Mg6Zr2NbPb3 (C2/m)

Mg6Zr2NbPb3 was modelled from Mg2TiIn (P4/mmm) by replacing In by Pb, then replacing 33.3% of the Ti by Nb in an ordered pattern, then replacing Ti by Zr.

Method
r2SCAN: meta-GGA DFT (our DFT code), gave the structure
HSE06: hybrid DFT (our DFT code), relaxed for itself
PBEsol: plane-wave DFT (our DFT code), relaxed for itself
MACE-MPA-0: machine-learned potential, relaxed for itself

Computing times, on virtual CPUs of a shared AMD EPYC server
Method | k-points | One run
r2SCAN (our DFT code) | 6×6×5 | 1.7 min on 1 CPU
PBEsol (our DFT code) | 6×6×5 | 62 s on 1 CPU
MS-B86bl (VASP) | 6×6×5 | not given
r2SCAN+rVV10 (our DFT code) | 6×6×5 | 66 s on 1 CPU
HSE06 (our DFT code) | 6×6×5 | 78 s on 8 CPUs
MACE-MPA-0 | n/a | under 1 s on 1 CPU
PBEsol+DMFT (w2dynamics) | 6×6×4 | not given
One run is the wall time to compute the 12-atom cell from scratch, at fixed geometry with those k-points, plus any analysis of its bands, orbitals and charges, which differs between methods. DMFT's k-points and times are for primitive cells, which can have fewer atoms, and one run covers its bands and all the iterations of its loop.

HSE06 tends to make a metal's bands too wide and its moments too large, so a GGA is often nearer to measurement. The density of states is a broadened average over interpolated bands, and can be 20% or more from the value at the Fermi level itself.

Structure
{"space_group": "C2/m (No. 12)", "abc_angstrom": [10.883, 6.186, 7.647], "angles": [90, 91.22, 90], "sites": [["Mg", "4e", 0.25, 0.25, 0], ["Mg", "8j", 0.4179, 0.2534, 0.3278], ["Nb", "2a", 0, 0, 0], ["Zr", "4i", 0.3351, 0, 0.6638], ["Pb", "4i", 0.1673, 0, 0.331], ["Pb", "2b", 0, 0.5, 0]]}

Properties
Property | r2SCAN | HSE06 | PBEsol | MACE-MPA-0
Formation energy (eV/atom) | −0.075 | −0.068 | −0.046 | −0.027
Volume per atom (Å³) | 21.44 | 21.30 | 21.05 | 21.82
Bulk modulus (GPa) | n/a | n/a | 72 | 65
Density of states within 0.4 eV of E_F (states/eV per atom) | 0.49 | 0.40 | 0.55 | n/a
Shear modulus (GPa) | n/a | n/a | 46 | 33
Debye temperature from elasticity (K) | n/a | n/a | 310 | 266

It has no band gap in r2SCAN, and the states at the Fermi level are mainly Zr d and Nb d. It has none in HSE06 either. Dynamical mean-field theory (PBEsol+DMFT in w2dynamics; U = 3 eV and J = 0.48 eV on Nb d) describes the paramagnet at 600 K. Such results depend on U and J. The paramagnet is a Fermi liquid. It has a mass enhancement of 1.2 and no large unscreened d moment.

Stability
At 0 K, r2SCAN finds no imaginary vibration at the zone centre.